Monoclinic Ba2CaV3O9 from first principles

The starting structure is that of BaIrO3 (C2/m), with Ir replaced by V, and the Ba on one of its sites replaced by Ca.

Method
VASP relaxed the atoms and the lattice in PBE+U, with PBE PAW potentials (O, Ca_pv, V_pv, Ba_sv_GW), a 520 eV cutoff, Gaussian smearing of 0.05 eV, U = 3.25 eV on V d and 5×5×2 k-points along the computed cell's own vectors. r2SCAN was run once at that geometry, with no U, from the same starting spins. The spins are collinear and spin–orbit coupling is left out, so no moment has an orbital part. An atom's moment is the part within a sphere round it, so the atoms' moments needn't add up to the cell's. In a test, such moments on V to Ni lay typically 0.2 to 0.4 μB from measured ordered moments. In a test, a search of spin orders like the one below ended with antiparallel spins for three in four known antiferromagnets, and with parallel ones for seven in eight ferromagnets.

Computing times, on virtual CPUs of a shared Intel Xeon server
Method | k-points | Work | Runs | Total CPU time
PBE+U (VASP) | 5×5×2 | 1 cell of 30 atoms, relaxed | 7 | 13 h
r2SCAN (VASP) | 5×5×2 | 1 cell of 30 atoms, fixed geometry | 1 | 3 h
A total includes any relaxation, mostly from another method's geometry, and further runs for band edges, spin states, other properties or references, whose cells and meshes can differ.

The PBE+U formation energy is against the pure elements, each relaxed by the same method but with no U on V. It includes the fitted corrections of Wang et al. (2021) that the Materials Project uses: −0.687 eV for each O and −1.700 eV for each V. In a test on known compounds, such values lay typically 0.05 eV per atom from measured enthalpies, and over 0.18 in one case of ten. It doesn't show whether the crystal is stable against other compounds.

Results
Property | Method and value
Net spin moment of the 30-atom cell | PBE+U gives 6.00 μB, r2SCAN gives 6.00 μB
Formation energy | PBE+U gives −2.842 eV/atom
Volume | PBE+U gives 13.58 Å³ per atom

In PBE+U the state given has parallel spins, and a gap at the computed k-points. Its spins started with sizes of 3 μB on V. The crystal was first relaxed from a start with parallel spins, and two other patterns of signs were then tried at that geometry. The first state is the one given. The nearest other had antiparallel spins that cancel, and lay 25 meV per atom of V above it. An order that wasn't tried may lie lower. The relaxation kept the symmetry of the atoms and their starting spins. Any distortions of under 0.02 Å were then averaged out.

Structure
The crystal is monoclinic, C2/m (No. 12), with a = 9.925 Å, b = 5.723 Å, c = 14.618 Å, β = 101.1°. These and the sites are of the conventional cell, and the computed one has 30 atoms.

Element | Site | Position | Spin moment in PBE+U (μB) | Spin moment in r2SCAN (μB)
O | 4i | 0.2928, 0, 0.2399 | −0.06 | −0.07
O | 8j | 0.0612, 0.2577, 0.2616 | −0.02 | −0.02
O | 4i | 0.1011, 0, 0.8898 | −0.03 | −0.04
O | 8j | 0.1134, 0.2206, 0.0793 | −0.03 | −0.03
O | 8j | 0.0973, 0.2682, 0.5946 | 0.00 | 0.01
O | 4i | 0.3643, 0, 0.5744 | −0.03 | −0.03
Ca | 4i | 0.2342, 0, 0.7070 | 0.00 | 0.01
V | 4i | 0.0782, 0, 0.1808 | 1.05 | 1.07
V | 2a | 0, 0, 0 | 1.02 | 0.94
V | 4i | 0.4543, 0, 0.3150 | 1.02 | 0.98
V | 2d | 0, 1/2, 1/2 | 1.00 | 1.00
Ba | 4i | 0.3657, 0, 0.0706 | 0.00 | 0.00
Ba | 4i | 0.1456, 0, 0.4265 | 0.00 | 0.00